Relaxed structures: Mo3Al

In Mo3Al, every Al atom was replaced by Co, Cu or Ag. Each began in the structure of Mo3Al, and the atoms and the lattice relaxed within its symmetry.

Mo3Al (Pm-3n), relaxed in WC (SIESTA):
{"group": "Pm-3n", "cell": {"a": 4.938}, "sites": [["Al", "2a", 0, 0, 0], ["Mo", "6c", 0, 0.5, 0.25]]}

Mo3Co (Pm-3n), spin-polarized, relaxed in HSE06 (our DFT code) (doubtful):
{"group": "Pm-3n", "cell": {"a": 4.882}, "sites": [["Co", "2a", 0, 0, 0], ["Mo", "6c", 0, 0.5, 0.25]]}

Mo3Cu (Pm-3n), relaxed in PBEsol (our DFT code):
{"group": "Pm-3n", "cell": {"a": 4.859}, "sites": [["Cu", "2a", 0, 0, 0], ["Mo", "6c", 0, 0.5, 0.25]]}

Mo3Ag (Pm-3n), relaxed in HSE06 (our DFT code):
{"group": "Pm-3n", "cell": {"a": 4.997}, "sites": [["Ag", "2a", 0, 0, 0], ["Mo", "6c", 0, 0.5, 0.25]]}

Mo3Ag (Pm-3n), relaxed in WC (SIESTA):
{"group": "Pm-3n", "cell": {"a": 5.004}, "sites": [["Ag", "2a", 0, 0, 0], ["Mo", "6c", 0, 0.5, 0.25]]}

Mo3Co (Pm-3n), held on the lattice of Mo3Al, spin-polarized, relaxed in PBEsol (our DFT code):
{"group": "Pm-3n", "cell": {"a": 4.92}, "sites": [["Co", "2a", 0, 0, 0], ["Mo", "6c", 0, 0.5, 0.25]]}

Mo3Co (Pm-3n), held on the lattice of Mo3Al, spin-polarized, relaxed in r2SCAN (our DFT code) (doubtful):
{"group": "Pm-3n", "cell": {"a": 4.945}, "sites": [["Co", "2a", 0, 0, 0], ["Mo", "6c", 0, 0.5, 0.25]]}

Mo3Co (Pm-3n), held on the lattice of Mo3Al, spin-polarized, relaxed in HSE06 (our DFT code) (doubtful):
{"group": "Pm-3n", "cell": {"a": 4.92}, "sites": [["Co", "2a", 0, 0, 0], ["Mo", "6c", 0, 0.5, 0.25]]}
